Relaxed structures from a DFT study of interstitial W in HfSiO4 (I41/amd)

They can include metastable forms and reference structures, such as a clean host or a free molecule. Learned potentials proposed many of the starting structures, and made any amorphous part.

A periodic cell (Hf42O168Si42W, charge +2, atomic moments summing to 1.9 μB), relaxed in r2SCAN:
253
Lattice="-13.1625 0 5.9708 -6.5812 -13.1625 0 3.2906 3.2906 14.927" pbc="T T T"
O -4.507 -8.239 0.343
Si -3.291 -4.922 0.742
O -6.714 -10.255 1.109
O -6.976 -12.712 1.224
O -9.873 -12.725 1.826
O -3.286 -6.137 1.824
O -3.302 -3.71 1.827
Si -6.787 -11.391 2.228
Si -6.583 -4.919 2.247
Hf -3.334 -1.645 2.244
O -5.366 -8.238 2.644
O -1.228 -1.707 2.647
O -7.799 -8.227 2.661
O -5.38 -1.633 2.658
O -11.95 -11.518 3.311
O -7.798 -4.929 3.326
O -5.365 -4.933 3.324
O -7.83 -11.394 3.422
Si -6.575 -8.232 3.735
Hf -9.871 -4.947 3.732
Hf -3.293 -4.921 3.738
Si -6.595 -1.645 3.736
Hf -9.912 -11.507 3.75
O -9.89 -9.447 4.146
O -9.875 -7.014 4.147
O -3.298 -7.002 4.143
O -9.885 -2.858 4.141
O -3.296 -2.853 4.144
O -3.277 -0.42 4.144
O -13.147 -9.453 4.805
O -6.529 -9.47 4.797
O -13.163 -7.025 4.807
O -6.578 -7.022 4.818
O -6.574 -2.86 4.814
O -6.595 -0.425 4.815
O -0.022 -0.397 4.776
Hf -13.126 -11.516 5.204
Si -9.874 -8.232 5.226
Hf -13.164 -4.974 5.207
Hf -6.576 -4.939 5.227
Si -9.837 -1.652 5.215
Si -3.276 -1.639 5.224
Hf -6.631 -11.514 5.3
O -15.207 -11.397 5.535
O -11.088 -11.523 5.644
O -11.09 -4.945 5.638
O -8.654 -4.945 5.638
O -4.503 -4.936 5.638
O -2.072 -4.932 5.636
O -8.667 -11.525 5.677
O -17.698 -11.616 5.943
O -15.237 -8.232 6.295
O -11.087 -8.237 6.308
O -8.648 -8.249 6.295
O -4.512 -8.209 6.313
O -8.642 -1.71 6.311
O -11.114 -1.637 6.265
O -4.49 -1.636 6.301
O -2.054 -1.642 6.297
Si -9.885 -11.527 6.743
Si -16.249 -11.393 6.728
Hf -13.158 -8.237 6.717
Hf -6.58 -8.214 6.725
Si -9.871 -4.973 6.713
Si -3.287 -4.935 6.719
Hf -13.323 -1.771 6.657
Hf -6.536 -1.656 6.714
O -13.172 -10.313 7.133
O -6.583 -10.309 7.136
O -13.164 -6.179 7.128
O -6.582 -6.154 7.132
O -13.162 -3.765 7.118
O -6.564 -3.723 7.13
O -6.583 0.427 7.13
O 0.005 0.432 7.135
W -11.519 0.088 7.464
O -9.479 0.448 7.732
O -16.323 -10.258 7.849
O -9.881 -10.308 7.809
O -9.869 -6.181 7.795
O -3.288 -6.15 7.802
O -9.872 -3.766 7.808
O -3.28 -3.719 7.797
O -3.293 0.417 7.809
Si -13.133 -11.524 8.217
Hf -16.447 -8.174 8.218
Hf -9.873 -8.243 8.211
Hf -3.294 -8.217 8.213
Si -13.163 -4.972 8.213
Si -6.575 -4.938 8.213
Hf -3.259 -1.653 8.216
Si 0 1.643 8.227
Hf -9.71 -1.772 8.271
O -14.38 -8.222 8.627
O -11.947 -8.241 8.623
O -7.796 -8.232 8.619
O -5.363 -8.225 8.63
O -7.708 -1.676 8.631
O -5.311 -1.644 8.626
O -1.194 -1.647 8.619
O -11.92 -1.638 8.663
O -18.501 -11.616 8.985
O -14.332 -11.501 9.331
O -11.924 -11.525 9.293
O -14.379 -4.942 9.289
O -11.943 -4.947 9.287
O -7.795 -4.934 9.29
O -5.36 -4.941 9.293
O -1.218 1.641 9.296
O 1.216 1.648 9.297
Hf -16.35 -11.471 9.749
Si -13.161 -8.231 9.704
Si -6.584 -8.227 9.703
Hf -9.866 -4.973 9.715
Hf -3.287 -4.93 9.702
Si -13.195 -1.651 9.714
Si -6.504 -1.65 9.723
Si 0.019 -1.645 9.703
Hf -3.284 1.636 9.716
O -9.873 -9.453 10.118
O -16.468 -9.434 10.135
O -9.876 -7.023 10.114
O -3.259 -7.008 10.132
O -9.819 -2.872 10.138
O -3.273 -2.863 10.119
O -9.836 -0.425 10.089
O -3.269 -0.432 10.124
O -13.162 -9.444 10.787
O -6.585 -9.442 10.784
O -13.163 -7.012 10.781
O -6.587 -7.012 10.784
O -13.148 -2.858 10.787
O -6.542 -2.862 10.796
O -6.549 -0.426 10.787
O 0.014 -0.429 10.78
Si -16.461 -8.207 11.206
Si -9.885 -8.237 11.193
Si -3.263 -8.225 11.206
Hf -13.161 -4.947 11.196
Hf -6.578 -4.936 11.198
Si -9.854 -1.63 11.198
Si -3.277 -1.648 11.201
Hf -6.551 1.648 11.215
Hf -0.009 1.644 11.197
O -17.678 -11.52 11.545
O -15.25 -11.501 11.612
O -11.085 -4.936 11.601
O -8.653 -4.949 11.606
O -4.504 -4.931 11.608
O -2.069 -4.921 11.602
O -4.504 1.643 11.61
O -2.077 1.648 11.613
O 2.067 1.666 11.607
O -15.242 -8.218 12.277
O -11.099 -8.228 12.271
O -8.67 -8.227 12.273
O -4.5 -8.216 12.274
O -11.086 -1.626 12.254
O -8.643 -1.623 12.278
O -4.494 -1.643 12.281
O -2.064 -1.648 12.282
Si -16.487 -11.51 12.68
Hf -13.168 -8.224 12.681
Hf -6.619 -8.22 12.669
Si -9.871 -4.933 12.685
Si -3.285 -4.916 12.678
Hf -13.15 -1.66 12.698
Hf 0 -1.65 12.687
Hf -6.567 -1.647 12.697
Si -3.293 1.649 12.692
O -13.17 -10.301 13.103
O -6.61 -10.296 13.098
O -13.163 -6.152 13.098
O -6.584 -6.15 13.098
O -13.154 -3.721 13.099
O -6.586 -3.717 13.1
O -6.589 0.432 13.102
O -0.035 0.428 13.09
O -3.278 -6.143 13.75
O -16.49 -10.294 13.758
O -9.893 -10.296 13.765
O -9.879 -6.146 13.765
O -9.87 -3.711 13.757
O -3.284 -3.712 13.772
O -9.9 0.436 13.755
O -3.301 0.433 13.77
Hf -3.398 -8.18 14.136
Hf -9.887 -8.221 14.169
Si -13.159 -4.938 14.179
Si -6.585 -4.932 14.179
Hf -9.86 -1.643 14.179
Hf -3.288 -1.63 14.181
Si -6.598 1.646 14.182
Si -0.075 1.643 14.164
O -14.385 -8.232 14.585
O -11.95 -8.227 14.588
O -7.825 -8.228 14.589
O -5.416 -8.205 14.554
O -11.933 -1.645 14.586
O -7.795 -1.642 14.596
O -5.362 -1.643 14.596
O -1.216 -1.641 14.594
O -14.374 -4.937 15.26
O -11.945 -4.936 15.261
O -7.798 -4.935 15.261
O -5.366 -4.921 15.257
O -7.815 1.646 15.262
O -5.387 1.646 15.267
O 1.128 1.619 15.254
O -1.269 1.653 15.259
Si -13.169 -8.23 15.654
Si -6.616 -8.223 15.666
Hf -9.871 -4.93 15.665
Hf -3.299 -4.88 15.666
Si -6.579 -1.645 15.675
Hf -9.881 1.648 15.674
Hf -3.321 1.649 15.673
O -16.429 -9.441 16.099
O -9.873 -9.444 16.074
O -9.864 -7.005 16.073
O -9.869 -2.858 16.08
O -3.29 -2.845 16.093
O -9.869 -0.421 16.088
O -3.296 -0.417 16.093
O -13.171 -9.441 16.749
O -13.166 -7.019 16.747
O -6.577 -7.011 16.75
O -13.153 -2.862 16.752
O -6.578 -2.859 16.758
O -6.586 -0.428 16.755
Si -9.862 -8.224 17.139
Hf -13.165 -4.924 17.156
Hf -6.587 -4.929 17.165
Si -9.87 -1.645 17.162
Hf -6.591 1.632 17.158
O -11.096 -4.954 17.582
O -8.658 -4.937 17.571
O -4.526 1.649 17.59
O -8.655 1.663 17.599
O -11.08 -8.232 18.206
O -11.087 -1.659 18.242
O -8.656 -1.647 18.247
O -15.233 -8.234 18.311
Hf -13.116 -8.223 18.582
Si -9.871 -4.947 18.651
Si -9.885 1.659 18.658
O -13.214 -6.181 19.086
O -13.165 -3.732 19.066
O -6.558 2.893 19.108
O -9.922 0.417 19.716
O -9.906 2.865 19.766
Si -13.17 -4.943 20.148
O -11.946 -1.64 20.561

A periodic cell (Hf42O168Si42W), relaxed in r2SCAN:
253
Lattice="-13.1625 0 5.9708 -6.5812 -13.1625 0 3.2906 3.2906 14.927" pbc="T T T"
O -4.503 -8.213 0.329
Si -3.288 -4.946 0.747
O -6.461 -10.253 1.136
W -8.226 -12.962 1.497
O -10.362 -12.72 1.817
O -3.287 -6.163 1.826
O -3.279 -3.74 1.836
Si -6.457 -11.452 2.218
Si -6.582 -4.929 2.24
Hf -3.383 -1.693 2.295
O -7.797 -8.232 2.646
O -5.362 -8.213 2.66
O -5.431 -1.681 2.653
O -1.243 -1.617 2.727
O -7.777 -11.521 3.258
O -7.798 -4.934 3.318
O -5.366 -4.933 3.321
O -12.001 -11.459 3.364
Hf -9.911 -11.527 3.718
Si -6.585 -8.225 3.731
Hf -9.871 -4.933 3.73
Hf -3.292 -4.948 3.736
Si -6.623 -1.649 3.746
O -9.871 -7.009 4.147
O -3.291 -7.013 4.148
O -9.852 -2.864 4.133
O -9.869 -9.446 4.151
O -3.319 -2.881 4.176
O -3.344 -0.438 4.165
O -13.175 -9.434 4.819
O -6.601 -9.445 4.809
O -13.167 -7.007 4.811
O -6.588 -7.011 4.813
O -6.6 -2.865 4.823
O -6.585 -0.427 4.816
O 0.037 -0.417 4.814
Hf -13.163 -11.511 5.228
Hf -6.561 -11.514 5.246
Si -9.873 -8.229 5.225
Hf -13.161 -4.947 5.222
Hf -6.583 -4.937 5.228
Si -3.297 -1.653 5.241
Si -9.828 -1.649 5.211
O -17.612 -11.458 5.59
O -15.211 -11.518 5.643
O -11.079 -11.518 5.636
O -8.644 -11.536 5.619
O -11.087 -4.934 5.637
O -8.655 -4.935 5.637
O -4.51 -4.95 5.643
O -2.075 -4.942 5.642
O -15.237 -8.229 6.304
O -11.091 -8.227 6.304
O -8.659 -8.223 6.306
O -4.514 -8.231 6.303
O -11.02 -1.684 6.303
O -4.504 -1.656 6.327
O -8.622 -1.642 6.299
O -2.068 -1.642 6.303
Si -16.431 -11.512 6.713
Si -9.854 -11.522 6.707
Hf -13.167 -8.229 6.715
Hf -6.589 -8.223 6.713
Si -9.87 -4.936 6.717
Si -3.292 -4.94 6.721
Hf -13.067 -1.693 6.664
Hf -6.571 -1.646 6.729
O -19.252 -12.719 7.132
O -13.153 -10.301 7.136
O -6.582 -10.299 7.133
O -13.166 -6.164 7.134
O -6.585 -6.154 7.133
O -13.174 -3.741 7.121
O -6.576 -3.721 7.135
O -6.563 0.426 7.137
O 0.007 0.43 7.135
O -16.448 -10.301 7.799
O -9.858 -10.305 7.787
O -9.874 -6.153 7.794
O -3.293 -6.155 7.803
O -9.858 -3.723 7.801
O -3.288 -3.722 7.799
O -9.853 0.433 7.794
O -3.281 0.427 7.793
Si -13.15 -11.519 8.212
Hf -16.455 -8.229 8.208
Hf -9.88 -8.227 8.203
Hf -3.299 -8.226 8.214
Si -13.165 -4.947 8.21
Si -6.581 -4.937 8.213
Hf -9.858 -1.645 8.206
Hf -3.286 -1.648 8.218
Si 0.004 1.647 8.213
O -14.382 -8.231 8.623
O -11.951 -8.23 8.623
O -7.805 -8.225 8.621
O -5.372 -8.226 8.62
O -11.936 -1.694 8.631
O -7.792 -1.645 8.628
O -5.357 -1.646 8.634
O -1.213 -1.646 8.621
O -14.365 -11.517 9.293
O -11.935 -11.516 9.291
O -14.378 -4.938 9.295
O -11.947 -4.936 9.288
O -7.797 -4.939 9.293
O -5.365 -4.937 9.292
O -1.213 1.646 9.29
O 1.22 1.649 9.291
O -18.499 -11.444 9.353
Hf -16.428 -11.514 9.714
Si -13.167 -8.228 9.702
Si -6.588 -8.225 9.697
Hf -9.872 -4.936 9.699
Hf -3.29 -4.936 9.705
Si -13.134 -1.646 9.723
Si -6.576 -1.645 9.708
Si 0.003 -1.645 9.701
Hf -3.287 1.644 9.698
O -16.445 -9.444 10.12
O -9.885 -9.445 10.104
O -9.885 -7.01 10.107
O -3.307 -7.012 10.124
O -9.861 -2.862 10.118
O -3.285 -2.861 10.117
O -9.871 -0.428 10.115
O -3.286 -0.427 10.115
O -13.166 -9.444 10.782
O -6.588 -9.442 10.776
O -13.168 -7.012 10.782
O -6.584 -7.009 10.779
O -13.158 -2.863 10.797
O -6.581 -2.862 10.785
O -6.578 -0.428 10.784
O 0.003 -0.427 10.777
Si -16.457 -8.229 11.198
Si -9.889 -8.228 11.182
Si -3.31 -8.229 11.206
Hf -13.163 -4.939 11.197
Hf -6.579 -4.933 11.196
Si -9.867 -1.645 11.196
Si -3.288 -1.644 11.195
Hf -6.571 1.646 11.196
Hf -0.002 1.645 11.19
O -17.658 -11.519 11.629
O -15.226 -11.517 11.613
O -11.089 -4.933 11.603
O -8.654 -4.94 11.61
O -4.506 -4.93 11.604
O -2.074 -4.933 11.606
O -2.074 1.646 11.604
O -4.504 1.65 11.607
O 2.07 1.652 11.61
O -15.243 -8.225 12.278
O -11.1 -8.227 12.269
O -8.67 -8.227 12.251
O -4.52 -8.242 12.295
O -11.082 -1.646 12.277
O -8.651 -1.641 12.275
O -4.505 -1.643 12.273
O -2.072 -1.64 12.275
Hf -13.175 -8.225 12.686
Hf -6.603 -8.222 12.664
Si -9.875 -4.933 12.684
Si -3.291 -4.935 12.685
Hf -13.155 -1.646 12.696
Hf -6.579 -1.644 12.688
Hf 0.002 -1.647 12.686
Si -9.858 1.645 12.698
Si -3.289 1.649 12.686
O -13.16 -10.298 13.099
O -6.619 -10.287 13.099
O -13.164 -6.152 13.1
O -6.562 -6.153 13.101
O -13.162 -3.719 13.103
O -6.577 -3.719 13.099
O -6.576 0.43 13.099
O 0 0.43 13.087
O -16.446 -10.299 13.774
O -9.867 -10.297 13.766
O -3.294 -6.153 13.759
O -9.887 -6.149 13.762
O -9.874 -3.717 13.764
O -3.291 -3.716 13.763
O -9.861 0.428 13.774
O -3.297 0.432 13.764
Hf -9.899 -8.219 14.167
Hf -3.247 -8.234 14.194
Si -13.164 -4.937 14.181
Si -6.579 -4.934 14.181
Hf -9.868 -1.645 14.181
Hf -3.289 -1.64 14.18
Si -6.581 1.648 14.176
Si -0.026 1.646 14.161
O -7.827 -8.148 14.527
O -14.392 -8.223 14.592
O -11.961 -8.223 14.59
O -11.943 -1.645 14.592
O -7.796 -1.645 14.591
O -5.364 -1.645 14.59
O -1.215 -1.644 14.596
O -5.384 -8.237 14.66
O 1.245 1.68 15.187
O -14.38 -4.937 15.26
O -11.948 -4.935 15.26
O -7.803 -4.921 15.251
O -5.367 -4.941 15.265
O -7.799 1.648 15.251
O -1.224 1.597 15.252
O -5.366 1.65 15.256
Si -13.177 -8.224 15.671
Si -6.708 -8.16 15.691
Hf -9.873 -4.932 15.672
Hf -3.285 -4.913 15.661
Si -6.58 -1.639 15.67
Hf -9.869 1.645 15.671
Hf -3.301 1.651 15.677
O -16.464 -9.442 16.092
O -9.889 -9.434 16.087
O -9.878 -7.006 16.083
O -9.873 -2.86 16.081
O -3.287 -2.852 16.085
O -9.873 -0.428 16.088
O -3.303 -0.425 16.083
O -13.18 -9.441 16.746
O -13.175 -7.006 16.747
O -6.585 -0.423 16.747
O -6.701 -6.963 16.774
O -13.162 -2.859 16.752
O -6.579 -2.852 16.752
Si -9.893 -8.218 17.169
Hf -13.162 -4.933 17.167
Hf -6.587 -4.914 17.177
Si -9.87 -1.647 17.164
Hf -6.589 1.649 17.156
O -11.09 -4.933 17.576
O -8.661 -4.921 17.581
O -8.656 1.638 17.559
O -4.539 1.652 17.585
O -15.247 -8.225 18.247
O -11.113 -8.226 18.24
O -8.652 -1.655 18.241
O -11.087 -1.649 18.243
Si -9.864 1.64 18.644
Hf -13.161 -8.218 18.653
Si -9.877 -4.933 18.659
O -13.151 -6.14 19.06
O -13.161 -3.712 19.071
O -6.576 2.865 19.069
O -9.844 0.412 19.709
O -9.82 2.855 19.719
Si -13.159 -4.93 20.148
O -11.947 -1.646 20.561

A periodic cell (Hf42O168Si42W, charge -2), relaxed in r2SCAN:
253
Lattice="-13.1625 0 5.9708 -6.5812 -13.1625 0 3.2906 3.2906 14.927" pbc="T T T"
O -4.487 -8.216 0.336
Si -3.279 -4.948 0.748
O -6.469 -10.265 1.194
W -8.204 -12.953 1.414
O -3.271 -6.168 1.825
O -3.288 -3.755 1.848
Si -6.575 -4.931 2.238
Hf -3.357 -1.677 2.272
Si -6.835 -11.406 2.388
O -5.422 -1.678 2.638
O -1.209 -1.634 2.631
O -7.771 -8.188 2.696
O -5.34 -8.177 2.667
O -11.949 -11.493 3.35
O -7.794 -4.914 3.313
O -5.358 -4.925 3.321
O -5.434 -11.509 3.36
Hf -9.656 -11.578 3.579
O -7.711 -10.748 3.662
Hf -9.86 -4.934 3.727
Hf -3.285 -4.941 3.733
Si -6.609 -1.642 3.734
Si -6.539 -8.185 3.768
O -9.921 -9.423 4.131
O -9.835 -2.866 4.117
O -3.345 -0.455 4.138
O -9.862 -6.99 4.17
O -3.276 -7.004 4.157
O -3.298 -2.888 4.178
O -13.16 -9.427 4.814
O -13.159 -7.008 4.812
O -6.588 -6.938 4.818
O -6.585 -2.855 4.814
O -6.582 -0.431 4.813
O -0.005 -0.39 4.823
O -6.33 -9.291 4.951
Hf -13.108 -11.512 5.204
Si -9.865 -8.24 5.223
Hf -13.149 -4.955 5.225
Hf -6.572 -4.909 5.235
Si -9.809 -1.659 5.203
Si -3.297 -1.647 5.231
Hf -6.576 -11.412 5.26
O -15.195 -11.515 5.647
O -17.588 -11.44 5.581
O -11.072 -4.939 5.634
O -8.642 -4.916 5.643
O -2.063 -4.939 5.646
O -8.651 -11.625 5.68
O -11.131 -11.539 5.711
O -4.498 -4.942 5.654
O -15.224 -8.231 6.305
O -11.075 -8.222 6.318
O -8.638 -8.241 6.298
O -10.996 -1.735 6.291
O -4.503 -1.653 6.323
O -8.605 -1.645 6.291
O -2.079 -1.634 6.308
O -4.455 -8.152 6.367
Hf -13.048 -1.693 6.618
Si -16.424 -11.509 6.712
Si -9.885 -11.548 6.717
Hf -13.155 -8.243 6.717
Hf -6.55 -8.184 6.74
Si -9.859 -4.936 6.718
Si -3.278 -4.934 6.728
Hf -6.565 -1.624 6.726
O -19.246 -12.84 6.966
O -13.172 -10.29 7.148
O -13.158 -6.18 7.141
O -13.127 -3.766 7.106
O -6.564 -3.7 7.149
O -6.592 -10.278 7.167
O -6.57 -6.126 7.151
O -6.59 0.42 7.155
O 0.015 0.427 7.165
O -16.457 -10.301 7.808
O -9.853 -10.316 7.798
O -9.857 -6.156 7.793
O -3.265 -6.141 7.822
O -9.846 -3.73 7.809
O -3.282 -3.718 7.804
O -9.856 0.429 7.784
O -3.309 0.419 7.837
Si -13.187 -11.514 8.215
Si -6.588 -11.513 8.222
Hf -16.448 -8.232 8.216
Hf -9.868 -8.24 8.197
Hf -3.283 -8.216 8.235
Si -13.149 -4.952 8.206
Si -6.567 -4.912 8.227
Hf -9.864 -1.64 8.202
Hf -3.287 -1.645 8.219
O -14.376 -8.224 8.632
O -11.94 -8.225 8.628
O -7.801 -8.211 8.639
O -5.362 -8.213 8.646
O -11.911 -1.683 8.634
O -1.216 -1.654 8.62
O -7.792 -1.647 8.632
O -5.355 -1.648 8.643
O -14.4 -11.51 9.299
O -11.965 -11.511 9.295
O -14.365 -4.931 9.29
O -11.935 -4.938 9.289
O -7.783 -4.927 9.304
O -5.351 -4.926 9.307
O -1.222 1.642 9.303
O 1.214 1.66 9.293
Hf -16.539 -11.513 9.691
Si -13.158 -8.216 9.705
Si -6.586 -8.222 9.714
Hf -9.86 -4.933 9.699
Hf -3.276 -4.943 9.721
Si 0.004 -1.653 9.691
Si -13.142 -1.584 9.687
Si -6.579 -1.645 9.71
Hf -3.306 1.64 9.697
O -16.461 -9.435 10.136
O -9.888 -9.444 10.103
O -9.879 -7.006 10.108
O -3.29 -7.018 10.139
O -9.849 -2.863 10.123
O -3.281 -2.869 10.125
O -9.874 -0.423 10.113
O -3.286 -0.435 10.132
O -13.156 -9.43 10.785
O -6.591 -9.445 10.784
O -13.155 -6.995 10.781
O -6.581 -7.005 10.792
O -6.578 -2.861 10.791
O -13.173 -2.825 10.764
O -6.579 -0.429 10.787
O 0.001 -0.435 10.764
Hf -13.18 -11.509 11.18
Si -16.442 -8.216 11.212
Si -9.88 -8.227 11.179
Si -3.295 -8.239 11.231
Hf -13.157 -4.907 11.186
Hf -6.565 -4.934 11.213
Si -3.286 -1.654 11.205
Si -9.867 -1.639 11.191
Hf -0.011 1.637 11.185
O -17.656 -11.501 11.625
O -15.227 -11.513 11.619
O -11.083 -4.923 11.599
O -8.646 -4.942 11.615
O -4.491 -4.945 11.619
O -2.063 -4.945 11.616
O -4.517 1.647 11.603
O -2.086 1.646 11.603
O 2.066 1.597 11.58
O -8.661 -8.236 12.243
O -15.213 -8.227 12.276
O -11.092 -8.223 12.265
O -4.527 -8.247 12.285
O -4.505 -1.655 12.278
O -2.068 -1.657 12.28
O -11.084 -1.639 12.269
O -8.651 -1.635 12.274
Si -16.439 -11.507 12.692
Hf -13.162 -8.214 12.685
Hf -6.582 -8.232 12.678
Si -3.277 -4.96 12.708
Si -9.871 -4.93 12.683
Hf 0.006 -1.655 12.678
Hf -13.167 -1.614 12.666
Hf -6.576 -1.641 12.689
Si -3.301 1.64 12.683
O -13.155 -10.29 13.095
O -6.597 -10.313 13.109
O -13.155 -6.139 13.098
O -6.549 -6.145 13.109
O -13.158 -3.706 13.089
O -6.559 -3.716 13.102
O -6.576 0.432 13.097
O -0.029 0.411 13.053
O -16.448 -10.291 13.773
O -9.874 -10.302 13.759
O -3.275 -6.166 13.79
O -9.892 -6.147 13.758
O -9.873 -3.712 13.755
O -3.281 -3.724 13.767
O -9.869 0.435 13.77
O -3.306 0.42 13.756
Hf -9.895 -8.222 14.165
Si -13.155 -4.92 14.174
Si -6.565 -4.927 14.193
Hf -3.283 -1.659 14.19
Hf -9.873 -1.645 14.175
Si -0.018 1.602 14.158
Si -6.576 1.652 14.167
Hf -3.225 -8.291 14.297
O -7.843 -8.115 14.508
O -14.38 -8.217 14.596
O -11.957 -8.215 14.586
O -5.424 -8.24 14.638
O -11.941 -1.653 14.587
O -7.795 -1.65 14.588
O -5.364 -1.647 14.59
O -1.205 -1.648 14.595
O -7.805 -4.896 15.238
O 1.239 1.513 15.18
O -1.232 1.568 15.232
O -7.797 1.654 15.237
O -14.369 -4.925 15.259
O -11.94 -4.923 15.255
O -5.36 -4.934 15.285
O -5.364 1.65 15.25
Si -13.164 -8.221 15.675
Si -6.724 -8.127 15.676
Hf -3.273 -4.969 15.69
Hf -9.859 -4.936 15.671
Si -6.58 -1.643 15.669
Hf -9.872 1.646 15.659
Hf -3.291 1.648 15.671
O -16.457 -9.447 16.1
O -9.882 -9.432 16.071
O -9.865 -7.006 16.082
O -9.877 -2.86 16.07
O -3.279 -2.854 16.085
O -9.867 -0.436 16.076
O -3.298 -0.429 16.078
O -7.057 -9.455 16.634
O -13.164 -9.444 16.739
O -13.16 -7.001 16.744
O -6.749 -6.916 16.731
O -13.16 -2.864 16.749
O -6.584 -0.419 16.733
O -6.574 -2.847 16.759
Hf -6.583 1.651 17.146
Si -9.847 -8.223 17.176
Hf -13.152 -4.938 17.167
Hf -6.571 -4.915 17.209
Si -9.865 -1.652 17.158
O -8.653 1.614 17.529
O -11.084 -4.931 17.576
O -8.663 -4.888 17.568
O -4.532 1.655 17.579
O -15.22 -8.24 18.246
O -11.091 -8.225 18.226
O -11.084 -1.656 18.234
O -8.644 -1.666 18.231
Si -9.867 1.602 18.606
Hf -13.145 -8.217 18.664
Si -9.866 -4.93 18.655
O -13.133 -6.134 19.056
O -13.153 -3.715 19.073
O -6.572 2.857 19.065
O -9.859 2.823 19.645
O -9.815 0.378 19.673
Si -13.149 -4.934 20.153
O -11.939 -1.647 20.559
